Relaxed structures: HfTi2Zn3

Films of HfTi2Zn3 were cut with (110) or (101) faces. Each has the bulk's composition, and bare surfaces. Indices refer to the conventional cell of the ordered crystal (P4/mmm). On the cubic axes of the simpler crystal in which Ti and Hf aren't told apart, (110) is of the type {110} and (101) is of the type {310}. The in-plane lattice was held at the bulk's, and all atoms relaxed.

The (110) surface of HfTi2Zn3 (P4/mmm), 8.9 Å film, relaxed in r2SCAN:
24
Lattice="9.5429 0 0 0 4.4872 0 0 0 19.687" pbc="T T F"
Hf 0 2.244 6.394
Zn 1.737 0 6.489
Zn 4.771 0 6.529
Zn 7.806 0 6.489
Ti 3.227 2.244 6.476
Ti 6.315 2.244 6.476
Hf 0 0 8.706
Ti 3.234 0 8.747
Ti 6.309 0 8.747
Zn 1.714 2.244 8.692
Zn 4.771 2.244 8.698
Zn 7.829 2.244 8.692
Ti 3.234 2.244 10.94
Ti 6.309 2.244 10.94
Zn 1.714 0 10.995
Zn 4.771 0 10.989
Zn 7.829 0 10.995
Hf 0 2.244 10.981
Ti 3.227 0 13.211
Ti 6.315 0 13.211
Zn 1.737 2.244 13.198
Zn 4.771 2.244 13.158
Zn 7.806 2.244 13.198
Hf 0 0 13.293

The (110) surface of HfTi2Zn3 (P4/mmm), 8.9 Å film, relaxed in PBEsol:
24
Lattice="9.4702 0 0 0 4.4575 0 0 0 19.687" pbc="T T F"
Zn 4.735 0 6.084
Zn 1.688 0 6.354
Zn 7.782 0 6.354
Ti 3.353 2.229 6.591
Ti 6.118 2.229 6.591
Hf 0 2.229 6.771
Ti 3.283 0 8.482
Ti 6.187 0 8.482
Hf 0 0 8.774
Zn 1.88 2.229 8.889
Zn 4.735 2.229 8.945
Zn 7.591 2.229 8.889
Zn 4.735 0 10.742
Zn 1.88 0 10.798
Zn 7.591 0 10.798
Hf 0 2.229 10.913
Ti 3.283 2.229 11.205
Ti 6.187 2.229 11.205
Hf 0 0 12.916
Ti 3.353 0 13.096
Ti 6.118 0 13.096
Zn 1.688 2.229 13.333
Zn 7.782 2.229 13.333
Zn 4.735 2.229 13.603

The (101) surface of HfTi2Zn3 (P4/mmm), 12.0 Å film, relaxed in r2SCAN:
24
Lattice="10.0565 0 0 0 3.173 0 0 0 24.0081" pbc="T T F"
Zn 1.18 1.586 6.429
Ti 5.94 0 6.759
Zn 3.861 1.586 7.157
Hf 9.151 0 7.54
Ti 2.07 0 8.366
Zn 6.993 1.586 8.562
Ti 4.887 0 9.323
Zn 0.232 1.586 9.597
Zn 2.947 1.586 10.418
Hf 8.116 0 10.577
Zn 5.879 1.586 11.304
Ti 1.082 0 11.616
Ti 3.958 0 12.392
Zn 9.217 1.586 12.704
Hf 6.98 0 13.431
Zn 2.093 1.586 13.59
Zn 4.808 1.586 14.411
Ti 0.152 0 14.685
Zn 8.103 1.586 15.446
Ti 2.97 0 15.643
Hf 5.946 0 16.468
Zn 1.179 1.586 16.852
Ti 9.156 0 17.249
Zn 3.86 1.586 17.579

The (101) surface of HfTi2Zn3 (P4/mmm), 12.0 Å film, relaxed in PBEsol:
24
Lattice="9.9809 0 0 0 3.152 0 0 0 24.0081" pbc="T T F"
Zn 1.137 1.576 6.443
Ti 5.945 0 6.817
Zn 3.819 1.576 7.136
Hf 9.069 0 7.604
Ti 2.044 0 8.354
Zn 6.936 1.576 8.646
Ti 4.827 0 9.297
Zn 0.254 1.576 9.63
Zn 2.911 1.576 10.401
Hf 8.081 0 10.621
Zn 5.815 1.576 11.255
Ti 1.086 0 11.638
Ti 3.916 0 12.37
Zn 9.167 1.576 12.753
Hf 6.902 0 13.387
Zn 2.091 1.576 13.607
Zn 4.748 1.576 14.378
Ti 0.174 0 14.711
Zn 8.047 1.576 15.362
Ti 2.958 0 15.655
Hf 5.914 0 16.404
Zn 1.183 1.576 16.872
Ti 9.038 0 17.191
Zn 3.865 1.576 17.565
